Relaxed structures: Pt3Ga

In Pt3Ga, a fraction x of the Ga atoms was replaced by Sn. Every composition used one cell of 12 atoms with 3 of these sites, and the atoms and the lattice relaxed.

Pt3Ga (R-3m), relaxed in PBEsol (VASP):
{"group": "R-3m", "cell": {"a": 5.501, "c": 6.734}, "sites": [["Ga", "3a", 0, 0, 0], ["Pt", "9e", 0, 0.5, 0]]}

Pt3Sn (R-3m), relaxed in PBEsol (VASP):
{"group": "R-3m", "cell": {"a": 5.665, "c": 6.941}, "sites": [["Pt", "9e", 0, 0.5, 0], ["Sn", "3a", 0, 0, 0]]}
